Relaxed structures: InBO3

In InBO3, one O atom in 24 was replaced by N, F or Cl. All runs used one cell of 40 atoms, in which the atoms and the lattice relaxed.

N substituting for O in InBO3 (R-3c), 1 in 24, spin-polarized, relaxed in r2SCAN:
40
Lattice="0 5.5879 5.1769 -4.8602 -2.7981 5.1813 4.8602 -2.7981 5.1813" pbc="T T T"
In 2.421 -1.385 2.598
O 0.689 -1.202 3.886
O -1.377 -0.007 3.885
B 0 -0.009 3.885
O 0.695 1.18 3.879
In -4.848 -2.787 5.183
In 2.428 1.396 5.183
O -0.714 1.611 6.447
O -3.115 -2.592 6.473
O 1.745 -2.589 6.498
B -2.425 -1.401 6.476
O -1.048 -1.401 6.476
B 2.435 -1.401 6.476
O 3.816 -1.401 6.476
O -3.115 -0.21 6.478
O 1.745 -0.213 6.454
B -0.016 2.797 6.469
O 1.363 2.776 6.507
O -0.689 3.997 6.472
In -0.009 0.011 7.748
In -4.848 -0.015 7.768
O 3.162 2.588 9.024
O 0.695 -3.983 9.072
O -1.377 -2.795 9.066
B 0 -2.793 9.067
O 0.689 -1.6 9.065
O -1.762 0.197 9.069
O 3.162 0.198 9.104
O -3.822 1.393 9.064
B -2.443 1.393 9.064
N 1.043 1.393 9.064
B 2.495 1.393 9.064
O -1.762 2.588 9.059
In 2.421 -1.417 10.353
In -0.009 2.774 10.38
O 1.363 0.01 11.621
O -0.689 -1.212 11.656
B -0.016 -0.011 11.659
O -0.714 1.175 11.681
In 2.428 1.39 12.945

N substituting for O in InBO3 (R-3c), 1 in 24, spin-polarized, relaxed in PBEsol:
40
Lattice="0 5.5967 5.1554 -4.8686 -2.8036 5.1611 4.8686 -2.8036 5.1611" pbc="T T T"
In 2.424 -1.389 2.59
O 0.692 -1.202 3.871
O -1.382 -0.008 3.869
B -0.001 -0.008 3.869
O 0.696 1.186 3.864
In -4.856 -2.793 5.165
In 2.432 1.397 5.163
O -3.117 -2.599 6.446
B -2.424 -1.404 6.45
O -1.043 -1.404 6.45
B 2.441 -1.404 6.45
O 3.826 -1.404 6.45
O 1.749 -0.214 6.426
O -0.718 1.611 6.42
B -0.019 2.799 6.445
O -0.691 4.004 6.446
O 1.749 -2.595 6.474
O -3.117 -0.21 6.454
O 1.365 2.775 6.488
In -4.856 -0.016 7.735
In -0.004 0.015 7.723
O 0.696 -3.994 9.036
O -1.382 -2.801 9.031
B -0.001 -2.801 9.031
O 0.692 -1.607 9.029
O -1.765 0.195 9.036
O -3.831 1.394 9.028
B -2.447 1.394 9.028
N 1.044 1.394 9.028
B 2.494 1.394 9.028
O -1.765 2.593 9.02
O 3.166 2.592 8.991
O 3.166 0.196 9.064
In 2.424 -1.42 10.31
In -0.004 2.773 10.333
O -0.691 -1.216 11.609
B -0.019 -0.011 11.611
O 1.365 0.013 11.568
O -0.718 1.177 11.636
In 2.432 1.391 12.893

F substituting for O in InBO3 (R-3c), 1 in 24, relaxed in r2SCAN:
40
Lattice="0 5.6697 5.2716 -4.872 -2.7787 5.2111 4.872 -2.7787 5.2111" pbc="T T T"
O 0.689 -1.184 3.923
O -1.379 0.019 3.929
B -0.001 0.02 3.923
O 0.698 1.209 3.931
In -4.851 -2.764 5.218
In -2.443 1.418 5.243
In -0.073 -2.704 5.286
In 2.435 1.447 5.257
O -3.16 -2.558 6.524
O 1.734 -2.557 6.498
B -2.495 -1.361 6.529
O -1.12 -1.361 6.529
B 2.431 -1.361 6.529
O 3.806 -1.361 6.529
O -3.16 -0.165 6.534
O -0.693 4.051 6.542
O 1.734 -0.166 6.56
O -0.702 1.662 6.553
O 1.376 2.835 6.629
B -0.003 2.857 6.571
In -2.443 -4.141 7.815
In -4.851 0.041 7.84
In -0.073 -0.018 7.772
O 0.698 -3.932 9.127
O -1.379 -2.741 9.129
B -0.001 -2.742 9.135
O 0.689 -1.539 9.135
O 3.148 0.265 9.15
O -1.724 0.281 9.165
O -3.802 1.474 9.165
B -2.424 1.474 9.165
F 1.157 1.474 9.165
B 2.595 1.474 9.165
O -1.724 2.666 9.165
O 3.148 2.682 9.18
O 1.376 0.113 11.701
O -0.693 -1.104 11.788
B -0.003 0.09 11.759
O -0.702 1.285 11.776
In 2.435 1.5 13.072

F substituting for O in InBO3 (R-3c), 1 in 24, relaxed in PBEsol:
40
Lattice="0 5.6803 5.2552 -4.8808 -2.7822 5.1932 4.8808 -2.7822 5.1932" pbc="T T T"
O 0.691 -1.187 3.911
O -1.383 0.019 3.916
B -0.001 0.02 3.911
O 0.701 1.213 3.918
In -4.861 -2.768 5.199
In -2.447 1.423 5.226
In 2.44 1.451 5.24
In -0.076 -2.705 5.271
O -3.17 -2.562 6.503
O 1.737 -2.561 6.473
B -2.504 -1.362 6.507
O -1.126 -1.362 6.507
B 2.435 -1.362 6.507
O 3.814 -1.362 6.507
O -3.17 -0.162 6.511
O 1.737 -0.163 6.541
O -0.703 1.665 6.533
B -0.002 2.863 6.549
O -0.695 4.06 6.52
O 1.38 2.84 6.607
In -0.076 -0.019 7.743
In -2.447 -4.147 7.788
In -4.861 0.044 7.815
O 0.701 -3.938 9.096
O -1.383 -2.743 9.098
B -0.001 -2.745 9.104
O 0.691 -1.538 9.103
O -1.725 0.282 9.134
O 3.16 0.265 9.123
O -3.809 1.478 9.135
B -2.427 1.478 9.135
F 1.163 1.478 9.135
B 2.6 1.478 9.135
O -1.725 2.674 9.135
O 3.16 2.691 9.146
O -0.695 -1.104 11.749
B -0.002 0.093 11.72
O 1.38 0.116 11.663
O -0.703 1.291 11.736
In 2.44 1.505 13.029

Cl substituting for O in InBO3 (R-3c), 1 in 24, relaxed in r2SCAN:
40
Lattice="0 5.7645 5.3857 -4.9154 -2.7438 5.2364 4.9154 -2.7438 5.2364" pbc="T T T"
In 2.44 -1.354 2.631
O 0.685 -1.141 3.97
O -1.379 0.068 3.978
B 0.004 0.071 3.962
O 0.722 1.25 3.964
In -4.856 -2.722 5.272
In -0.137 -2.597 5.398
O -3.22 -2.504 6.603
O 1.747 -2.495 6.551
B -2.578 -1.303 6.583
O -1.205 -1.303 6.583
B 2.458 -1.303 6.583
O 3.836 -1.303 6.583
O -3.22 -0.102 6.562
O 1.747 -0.111 6.615
O -0.706 1.746 6.593
B -0.006 2.948 6.631
O 1.377 2.955 6.663
O -0.71 4.141 6.655
In -0.137 -0.008 7.768
In -4.856 0.117 7.894
In -2.454 4.388 8.003
O 0.722 -3.856 9.202
O -1.379 -2.674 9.187
B 0.004 -2.676 9.204
O 0.685 -1.464 9.195
O -1.779 0.376 9.21
O 3.332 0.352 9.277
O -3.846 1.58 9.276
B -2.471 1.58 9.276
Cl 1.003 1.58 9.276
B 2.855 1.58 9.276
O -1.779 2.783 9.342
O 3.332 2.807 9.274
In 2.44 -1.252 10.534
In -2.454 -1.229 10.549
O -0.71 -0.982 11.896
B -0.006 0.211 11.92
O 1.377 0.204 11.889
O -0.706 1.413 11.959

Cl substituting for O in InBO3 (R-3c), 1 in 24, relaxed in PBEsol:
40
Lattice="0 5.7696 5.3716 -4.9195 -2.7456 5.222 4.9195 -2.7456 5.222" pbc="T T T"
In 2.441 -1.356 2.625
O 0.686 -1.145 3.962
O -1.383 0.069 3.968
B 0.004 0.072 3.952
O 0.725 1.253 3.952
In -4.861 -2.725 5.256
In -0.134 -2.6 5.387
O 1.749 -2.499 6.532
O -3.227 -0.098 6.542
O -3.227 -2.508 6.588
B -2.584 -1.303 6.565
O -1.208 -1.303 6.565
B 2.461 -1.303 6.565
O 3.842 -1.303 6.565
O 1.749 -0.108 6.597
O -0.708 1.745 6.575
B -0.006 2.95 6.614
O 1.381 2.956 6.648
O -0.714 4.145 6.634
In -0.134 -0.006 7.743
In -4.861 0.119 7.874
In -2.455 4.392 7.982
O 0.725 -3.86 9.178
O -1.383 -2.676 9.162
B 0.004 -2.678 9.178
O 0.686 -1.461 9.168
O -1.774 0.376 9.186
O 3.334 2.813 9.247
O 3.334 0.35 9.255
O -3.848 1.582 9.251
B -2.468 1.582 9.251
Cl 1.004 1.582 9.251
B 2.847 1.582 9.251
O -1.774 2.787 9.315
In 2.441 -1.25 10.504
In -2.455 -1.229 10.519
O -0.714 -0.982 11.867
B -0.006 0.213 11.887
O 1.381 0.207 11.853
O -0.708 1.418 11.927
